Relaxed structures: La2Al2I

One point defect at a time was put into La2Al2I: I vacancy; La vacancy; I interstitial. The perfect cell has 40 atoms. Its lattice was held, and the atoms relaxed.

La2Al2I (P63/mmc), relaxed in r2SCAN+D3(BJ)-ATM:
{"group": "P6_3/mmc", "cell": {"a": 4.381, "c": 17.677}, "sites": [["Al", "4f", "1/3", "2/3", 0.5065], ["I", "2c", "1/3", "2/3", 0.25], ["La", "4e", 0, 0, 0.1188]]}

A neutral I vacancy in La2Al2I (P63/mmc), 40-atom cell, relaxed in r2SCAN:
{"group": "P-6m2", "cell": {"a": 8.796, "c": 17.801}, "sites": [["Al", "2g", 0, 0, 0.255], ["Al", "2i", "2/3", "1/3", 0.2381], ["Al", "6n", 0.1669, 0.3338, 0.2424], ["Al", "6n", 0.5003, 0.0007, 0.2552], ["I", "1f", "2/3", "1/3", 0.5], ["I", "3j", 0.5007, 0.0013, 0], ["I", "3k", 0.1664, 0.3328, 0.5], ["La", "2h", "1/3", "2/3", 0.1305], ["La", "2h", "1/3", "2/3", 0.3672], ["La", "6n", 0.3261, 0.1631, 0.1289], ["La", "6n", 0.3332, 0.1666, 0.3671]]}

A neutral I vacancy in La2Al2I (P63/mmc), 40-atom cell, relaxed in PBEsol:
{"group": "P-6m2", "cell": {"a": 8.725, "c": 17.228}, "sites": [["Al", "2g", 0, 0, 0.2551], ["Al", "2i", "2/3", "1/3", 0.2375], ["Al", "6n", 0.1669, 0.3338, 0.2429], ["Al", "6n", 0.5004, 0.0008, 0.2549], ["I", "1f", "2/3", "1/3", 0.5], ["I", "3j", 0.5009, 0.0018, 0], ["I", "3k", 0.1663, 0.3327, 0.5], ["La", "2h", "1/3", "2/3", 0.1272], ["La", "2h", "1/3", "2/3", 0.3705], ["La", "6n", 0.3257, 0.1628, 0.126], ["La", "6n", 0.3334, 0.1667, 0.3705]]}

A neutral I vacancy in La2Al2I (P63/mmc), 40-atom cell, relaxed in r2SCAN+D3(BJ)-ATM:
{"group": "P-6m2", "cell": {"a": 8.762, "c": 17.677}, "sites": [["Al", "2g", 0, 0, 0.255], ["Al", "2i", "2/3", "1/3", 0.2375], ["Al", "6n", 0.1669, 0.3339, 0.2424], ["Al", "6n", 0.5004, 0.0008, 0.2552], ["I", "1f", "2/3", "1/3", 0.5], ["I", "3j", 0.5006, 0.0011, 0], ["I", "3k", 0.1664, 0.3328, 0.5], ["La", "2h", "1/3", "2/3", 0.13], ["La", "2h", "1/3", "2/3", 0.3677], ["La", "6n", 0.3249, 0.1625, 0.128], ["La", "6n", 0.3333, 0.1667, 0.3676]]}

A neutral La vacancy in La2Al2I (P63/mmc), 40-atom cell, relaxed in r2SCAN:
{"group": "P3m1", "cell": {"a": 8.796, "c": 17.801}, "sites": [["Al", "1b", "1/3", "2/3", 0.0061], ["Al", "1b", "1/3", "2/3", 0.4936], ["Al", "1c", "2/3", "1/3", 0.5055], ["Al", "1c", "2/3", "1/3", 0.9939], ["Al", "3d", 0.1665, 0.333, 0.9938], ["Al", "3d", 0.168, 0.3361, 0.5078], ["Al", "3d", 0.3333, 0.1667, 0.0074], ["Al", "3d", 0.3343, 0.1671, 0.4932], ["I", "1b", "1/3", "2/3", 0.7497], ["I", "1c", "2/3", "1/3", 0.2504], ["I", "3d", 0.1672, 0.3345, 0.2495], ["I", "3d", 0.3317, 0.1659, 0.7498], ["La", "1a", 0, 0, 0.1199], ["La", "1a", 0, 0, 0.6163], ["La", "1a", 0, 0, 0.8822], ["La", "3d", 0.0001, 0.5001, 0.6176], ["La", "3d", 0.0018, 0.5009, 0.3809], ["La", "3d", 0.003, 0.5015, 0.1193], ["La", "3d", 0.5001, 0.0001, 0.8819]]}

A neutral La vacancy in La2Al2I (P63/mmc), 40-atom cell, relaxed in PBEsol:
{"group": "P3m1", "cell": {"a": 8.725, "c": 17.228}, "sites": [["Al", "1a", 0, 0, 0.5032], ["Al", "1a", 0, 0, 0.9943], ["Al", "1c", "2/3", "1/3", 0.0057], ["Al", "1c", "2/3", "1/3", 0.4941], ["Al", "3d", 0.0004, 0.5002, 0.9939], ["Al", "3d", 0.1666, 0.3331, 0.4942], ["Al", "3d", 0.1666, 0.3333, 0.0067], ["Al", "3d", 0.5011, 0.0023, 0.5071], ["I", "1a", 0, 0, 0.2504], ["I", "1c", "2/3", "1/3", 0.7491], ["I", "3d", 0.1675, 0.335, 0.7499], ["I", "3d", 0.5001, 0.0001, 0.2501], ["La", "1b", "1/3", "2/3", 0.1224], ["La", "1b", "1/3", "2/3", 0.6201], ["La", "1b", "1/3", "2/3", 0.8787], ["La", "3d", 0.3331, 0.1666, 0.6204], ["La", "3d", 0.3331, 0.1666, 0.8785], ["La", "3d", 0.3351, 0.1676, 0.378], ["La", "3d", 0.336, 0.168, 0.1223]]}

A neutral La vacancy in La2Al2I (P63/mmc), 40-atom cell, relaxed in r2SCAN+D3(BJ)-ATM:
{"group": "P3m1", "cell": {"a": 8.762, "c": 17.677}, "sites": [["Al", "1b", "1/3", "2/3", 0.0062], ["Al", "1b", "1/3", "2/3", 0.4935], ["Al", "1c", "2/3", "1/3", 0.5051], ["Al", "1c", "2/3", "1/3", 0.994], ["Al", "3d", 0.1665, 0.333, 0.9938], ["Al", "3d", 0.1679, 0.3359, 0.5076], ["Al", "3d", 0.3334, 0.1667, 0.0075], ["Al", "3d", 0.334, 0.167, 0.493], ["I", "1b", "1/3", "2/3", 0.7496], ["I", "1c", "2/3", "1/3", 0.2503], ["I", "3d", 0.1663, 0.3326, 0.2501], ["I", "3d", 0.3318, 0.1659, 0.7498], ["La", "1a", 0, 0, 0.1204], ["La", "1a", 0, 0, 0.6168], ["La", "1a", 0, 0, 0.8817], ["La", "3d", 0.0001, 0.5, 0.618], ["La", "3d", 0.0018, 0.5009, 0.3802], ["La", "3d", 0.0031, 0.5015, 0.12], ["La", "3d", 0.5001, 0.0001, 0.8814]]}

A neutral I interstitial in La2Al2I (P63/mmc), 40-atom cell, relaxed in r2SCAN:
{"group": "P-6", "cell": {"a": 8.796, "c": 17.801}, "sites": [["Al", "2g", 0, 0, 0.2601], ["Al", "2i", "2/3", "1/3", 0.2499], ["Al", "6l", 0.1652, 0.834, 0.2481], ["Al", "6l", 0.5003, 0.4991, 0.2574], ["I", "1a", 0, 0, 0], ["I", "1e", "2/3", "1/3", 0], ["I", "1f", "2/3", "1/3", 0.5], ["I", "3j", 0.0946, 0.661, 0], ["I", "3k", 0.167, 0.8329, 0.5], ["La", "2h", "1/3", "2/3", 0.139], ["La", "2h", "1/3", "2/3", 0.3707], ["La", "6l", 0.3336, 0.167, 0.3711], ["La", "6l", 0.3345, 0.1669, 0.1333]]}

A neutral I interstitial in La2Al2I (P63/mmc), 40-atom cell, relaxed in PBEsol:
{"group": "P-6", "cell": {"a": 8.725, "c": 17.228}, "sites": [["Al", "2g", 0, 0, 0.2602], ["Al", "2i", "2/3", "1/3", 0.251], ["Al", "6l", 0.1646, 0.8335, 0.2488], ["Al", "6l", 0.5005, 0.4991, 0.2573], ["I", "1a", 0, 0, 0], ["I", "1e", "2/3", "1/3", 0], ["I", "1f", "2/3", "1/3", 0.5], ["I", "3j", 0.0935, 0.6604, 0], ["I", "3k", 0.1671, 0.8329, 0.5], ["La", "2h", "1/3", "2/3", 0.1377], ["La", "2h", "1/3", "2/3", 0.3738], ["La", "6l", 0.3336, 0.167, 0.3741], ["La", "6l", 0.3343, 0.1639, 0.1301]]}

A neutral I interstitial in La2Al2I (P63/mmc), 40-atom cell, relaxed in r2SCAN+D3(BJ)-ATM:
{"group": "P-6", "cell": {"a": 8.762, "c": 17.677}, "sites": [["Al", "2g", 0, 0, 0.2602], ["Al", "2i", "2/3", "1/3", 0.2501], ["Al", "6l", 0.165, 0.8339, 0.2481], ["Al", "6l", 0.5004, 0.4991, 0.2574], ["I", "1a", 0, 0, 0], ["I", "1e", "2/3", "1/3", 0], ["I", "1f", "2/3", "1/3", 0.5], ["I", "3j", 0.0942, 0.6604, 0], ["I", "3k", 0.167, 0.8329, 0.5], ["La", "2h", "1/3", "2/3", 0.1389], ["La", "2h", "1/3", "2/3", 0.3712], ["La", "6l", 0.3336, 0.1669, 0.3716], ["La", "6l", 0.3345, 0.1659, 0.1327]]}
